Relaxed structures: IrRh4

Films of IrRh4 with (110) faces were cut to different thicknesses. Each has the bulk's composition, and bare surfaces. Indices refer to the conventional cell of the ordered crystal (I4/m). On the cubic axes of the simpler crystal in which Rh and Ir aren't told apart, (110) is of the type {210}. The in-plane lattice was held at the bulk's, and all atoms relaxed.

IrRh4 (I4/m), relaxed in r2SCAN+D3(BJ)-ATM:
{"group": "I4/m", "cell": {"a": 6.011, "c": 3.799}, "sites": [["Ir", "2a", 0, 0, 0], ["Rh", "8h", 0.1014, 0.7006, 0.5]]}

The (110) surface of IrRh4 (I4/m), 4.2 Å film, relaxed in r2SCAN:
5
Lattice="4.6642 0.0002 0 -1.5531 3.4749 0 0 0 16.3963" pbc="T T F"
Rh 2.37 3.144 6.63
Rh 1.552 0.694 7.376
Ir -0.777 1.737 8.198
Rh 1.559 2.781 9.02
Rh 0.741 0.331 9.766

The (110) surface of IrRh4 (I4/m), 4.2 Å film, relaxed in PBEsol:
5
Lattice="4.6411 0 0 -1.5456 3.458 0 0 0 16.3963" pbc="T T F"
Rh 2.359 3.129 6.637
Rh 1.558 0.696 7.375
Ir -0.773 1.729 8.198
Rh 1.538 2.762 9.021
Rh 0.737 0.329 9.76

The (110) surface of IrRh4 (I4/m), 4.2 Å film, relaxed in r2SCAN+D3(BJ)-ATM:
5
Lattice="4.6554 0 0 -1.5503 3.4685 0 0 0 16.3963" pbc="T T F"
Rh 2.364 3.137 6.628
Rh 1.55 0.693 7.376
Ir -0.775 1.734 8.198
Rh 1.556 2.776 9.021
Rh 0.741 0.331 9.768

The (110) surface of IrRh4 (I4/m), 8.5 Å film, relaxed in r2SCAN:
10
Lattice="4.6642 0.0002 0 -1.5531 3.4749 0 0 0 20.6335" pbc="T T F"
Rh 2.352 3.136 6.614
Rh 1.546 0.691 7.428
Ir -0.773 1.739 8.136
Rh 1.538 2.772 9.049
Rh 0.748 0.334 9.921
Rh 3.14 1.403 10.712
Rh 0.797 2.441 11.584
Ir 3.108 3.474 12.497
Rh 2.342 1.047 13.206
Rh -0.017 2.077 14.02

The (110) surface of IrRh4 (I4/m), 8.5 Å film, relaxed in PBEsol:
10
Lattice="4.6411 0 0 -1.5456 3.458 0 0 0 20.6335" pbc="T T F"
Rh 2.332 3.117 6.631
Rh 1.541 0.689 7.438
Ir -0.768 1.731 8.149
Rh 1.53 2.758 9.057
Rh 0.745 0.333 9.922
Rh 3.123 1.396 10.712
Rh 0.792 2.429 11.577
Ir 3.091 3.456 12.484
Rh 2.328 1.04 13.196
Rh -0.01 2.07 14.003

The (110) surface of IrRh4 (I4/m), 8.5 Å film, relaxed in r2SCAN+D3(BJ)-ATM:
10
Lattice="4.6554 0 0 -1.5503 3.4685 0 0 0 20.6335" pbc="T T F"
Rh 2.345 3.129 6.617
Rh 1.543 0.69 7.43
Ir -0.771 1.736 8.142
Rh 1.536 2.767 9.052
Rh 0.747 0.334 9.922
Rh 3.133 1.4 10.712
Rh 0.794 2.436 11.581
Ir 3.101 3.467 12.492
Rh 2.337 1.045 13.203
Rh -0.015 2.074 14.017

The (110) surface of IrRh4 (I4/m), 12.7 Å film, relaxed in r2SCAN:
15
Lattice="4.6642 0.0002 0 -1.5531 3.4749 0 0 0 24.8707" pbc="T T F"
Rh 2.351 3.135 6.613
Rh 1.556 0.695 7.402
Ir -0.758 1.746 8.13
Rh 1.538 2.772 9.042
Rh 0.748 0.335 9.905
Rh 3.112 1.391 10.714
Rh 0.773 2.43 11.602
Ir 0 0 12.435
Rh 2.338 1.045 13.268
Rh -0.001 2.084 14.157
Rh 2.363 3.141 14.965
Rh 1.573 0.703 15.829
Ir 3.87 1.73 16.741
Rh 1.555 2.78 17.469
Rh 0.76 0.34 18.258

The (110) surface of IrRh4 (I4/m), 12.7 Å film, relaxed in PBEsol:
15
Lattice="4.6411 0 0 -1.5456 3.458 0 0 0 24.8707" pbc="T T F"
Rh 2.334 3.117 6.639
Rh 1.549 0.693 7.423
Ir -0.755 1.737 8.155
Rh 1.529 2.758 9.06
Rh 0.747 0.334 9.916
Rh 3.097 1.384 10.724
Rh 0.769 2.418 11.604
Ir 0 0 12.435
Rh 2.326 1.04 13.267
Rh -0.001 2.074 14.147
Rh 2.348 3.124 14.955
Rh 1.566 0.7 15.811
Ir 3.85 1.721 16.716
Rh 1.546 2.765 17.447
Rh 0.762 0.341 18.231

The (110) surface of IrRh4 (I4/m), 12.7 Å film, relaxed in r2SCAN+D3(BJ)-ATM:
15
Lattice="4.6554 0 0 -1.5503 3.4685 0 0 0 24.8707" pbc="T T F"
Rh 2.345 3.129 6.619
Rh 1.553 0.694 7.409
Ir -0.757 1.742 8.139
Rh 1.535 2.767 9.049
Rh 0.748 0.334 9.909
Rh 3.106 1.388 10.718
Rh 0.772 2.426 11.603
Ir 0 0 12.435
Rh 2.333 1.043 13.268
Rh -0.001 2.08 14.152
Rh 2.358 3.134 14.961
Rh 1.57 0.702 15.821
Ir 3.863 1.726 16.732
Rh 1.552 2.775 17.462
Rh 0.76 0.34 18.252
